Crystal record: LaAuInGa2 (Imm2)

The starting structure is a calculated one from the Alexandria database (agm005004411).

How was it computed?
The geometry is from r2SCAN (our DFT code, 500 eV cutoff) under symmetry constraints. Values from PBEsol (our DFT code) follow a separate relaxation.

Computing times, on virtual CPUs of a shared AMD EPYC server
Method | k-points | One run
r2SCAN (our DFT code) | 9×9×9 | 88 s on 1 CPU
PBEsol (our DFT code) | 9×9×9 | 55 s on 1 CPU
r2SCAN+SOC (our DFT code) | 9×9×9 | 1.7 min on 2 CPUs
MS0 (VASP) | 9×9×9 | not given
HSE06 (our DFT code) | 7×7×7 | 68 s on 4 CPUs
One run is the wall time to compute the 5-atom cell from scratch, at fixed geometry with those k-points, plus any analysis of its bands, orbitals and charges, which differs between methods.

The plasma energy is the unscreened one, from the bands' slopes on the Fermi surface, which was sampled on a fine grid of its own, and not on the k-mesh. It is not the plasmon's energy, which is shifted by transitions between bands. Among metals that have been measured, Drude fits to optical data mostly come within 10% of such values for simple and noble metals. They are up to about 40% lower for transition metals and their compounds, and lower still for strongly correlated ones. The mean over directions is a root mean square. Spin-orbit coupling can matter with Au: in tests on metals with 5d elements, it lowered the plasma energy by 5% typically and 17% at most. The resistivity is only the part that phonons cause in a perfect, ordered crystal, by the Boltzmann equation with harmonic phonons and no thermal expansion. In tests, half of 74 compounds measured 1.1 to 2 times r2SCAN's value, or 1.2 to 2.1 times PBEsol's, in part from their defects. A quarter measured more, carbides often several times as much, and a few about a third less than was computed. Spin-orbit coupling is left out, and can matter with Au: in tests with Ta, W, Re, Ir and Pt, leaving it out put the resistivity 4 to 36% low. The mean over directions is the inverse of the mean conductivity, and is near a polycrystal's value.

Where are the atoms?
The crystal is orthorhombic, Imm2 (No. 44), with a = 4.389 Å, b = 4.501 Å, c = 11.213 Å. Its sites are Ga 2a (0, 0, 0.4077), 2b (0, 1/2, 0.2616); In 2b (1/2, 0, 0.2614); La 2a (0, 0, 0.9988); Au 2a (0, 0, 0.6292).

What does the calculation predict?
Formation energy (eV/atom): r2SCAN gives −0.683, PBEsol gives −0.626
Volume per atom (Å³): r2SCAN gives 22.15, PBEsol gives 21.60
Resistivity from phonons at 300 K (mean over directions), in μΩ cm: r2SCAN gives 24.9, PBEsol gives 25.0
Drude plasma energy (mean over directions), in eV: r2SCAN gives 4.03, PBEsol gives 3.90

It has no band gap in r2SCAN. It has none in HSE06 either. Local-orbital BLYP in the program SIESTA disagrees on the volume per atom, giving 24.52 Å³.

What is known of its stability?
At 0 K, r2SCAN finds no imaginary vibration in a supercell of 135 atoms.